Pd3Ni3GeSi2 (Pm)

The starting structure is that of Pd2Si (P-62m), with 1/3 of the Si replaced by Ge and 1/2 of the Pd replaced by Ni in one ordered arrangement.

VASP relaxed the cell in PBEsol, with PBE PAW potentials (Si, Ni, Ge_d, Pd), a 500 eV cutoff, Gaussian smearing of 0.1 eV. A copy was also relaxed with the machine-learned potential PET-OMat-S.

Computing times, on virtual CPUs of a shared server
Method | k-points | One run
PBEsol (VASP) | 6×10×6 | 3.9 min on 2 CPUs
PET-OMat-S | n/a | under 1 s on 1 CPU
One run is the wall time to compute the 9-atom cell from scratch, at fixed geometry with those k-points, plus any analysis of its bands, orbitals and charges, which differs between methods.

The density of states is a broadened average over interpolated bands, and can be 20% or more from the value at the Fermi level itself. The properties listed below are for a state with no moment on Ni. The k-mesh alone can make changes of about 3% in the density of states, so its trend here is hardly resolved.

The crystal is monoclinic (Pm). Its primitive cell in fractional coordinates:
a, b, c = 6.233, 3.388, 6.31 Å; α, β, γ = 90°, 120.7°, 90°
Si 0.6714 0 0.3266
Si 0.9997 0.5 0.0189
Ni 0.253 0 0.2556
Ni 0.7481 0 0.0057
Ni 0.9746 0.5 0.3719
Ge 0.3332 0 0.6554
Pd 0.0024 0 0.7425
Pd 0.6022 0.5 0.5951
Pd 0.4155 0.5 0.0282

Property | PBEsol | PET-OMat-S
Formation energy (eV/atom) | −0.601 | −0.534
Volume per atom (Å³) | 12.73 | 13.19
Bulk modulus (GPa) | n/a | 167
Density of states at E_F (states/eV per atom) | 0.25 | n/a

It has no band gap in PBEsol.

At 0 K, PET-OMat-S finds no imaginary vibration in a supercell of 18 atoms.